Monoclinic Co2Cu5Ni from first principles

Co2Cu5Ni was modelled from CoNi3 (R-3m) by replacing 83.3% of the Ni by Cu in an ordered pattern.

Structure relaxed by PBEsol in a DFT program. Relaxed separately: the machine-learned potential MACE-MPA-0 and r2SCAN.

Computing times, on virtual CPUs of a shared AMD EPYC server
Method | k-points | One run
PBEsol | 15×9×5 | 2 min on 2 CPUs
r2SCAN | 15×9×5 | 1.8 min on 2 CPUs
HSE06 | 12×7×4 | 2 min on 12 CPUs
MACE-MPA-0 | n/a | under 1 s on 1 CPU
One run is the wall time to compute the 8-atom cell from scratch, at fixed geometry with those k-points, plus any analysis of its bands, orbitals and charges, which differs between methods.

The density of states is a broadened average over interpolated bands, and can be 20% or more from the value at the Fermi level itself. Bulk Co2Cu5Ni was computed with parallel spins. At its relaxed geometry under PBEsol, one antiparallel start ends within 15 meV per magnetic atom, so the true order is left open. A review of the runs doubts the spin moment per atom, formation energy and density of states from HSE06, as the run may have ended in a false, metastable or unconverged electronic or spin state.

data_Co2Cu5Ni
_symmetry_space_group_name_H-M 'P2/m'
_symmetry_Int_Tables_number 10
_cell_length_a 4.294
_cell_length_b 2.478
_cell_length_c 8.35
_cell_angle_alpha 90
_cell_angle_beta 99.97
_cell_angle_gamma 90
loop_
_atom_site_label
_atom_site_fract_x
_atom_site_fract_y
_atom_site_fract_z
Co1 0 0 0
Co2 0.5 0.5 0
Cu1 0 0.5 0.5
Ni1 0.5 0 0.5
Cu2 0.7497 0 0.2496
Cu3 0.2523 0.5 0.2511

At 0 K, PBEsol finds no imaginary vibration at the zone centre. In PBEsol it is unstable against its elements.

Property | PBEsol | MACE-MPA-0 | r2SCAN
Formation energy (eV/atom) | 0.082 | 0.075 | 0.069
Spin moment per atom (μB) | 0.39 | n/a | 0.47
Volume per atom (Å³) | 10.94 | 11.52 | 11.19
Bulk modulus (GPa) | 191 | 149 | 180
Density of states within 0.4 eV of E_F (states/eV per atom) | 0.84 | n/a | 0.57
Shear modulus (GPa) | 77 | 64 | 70
Debye temperature from elasticity (K) | 430 | 396 | 412

It has no band gap in PBEsol.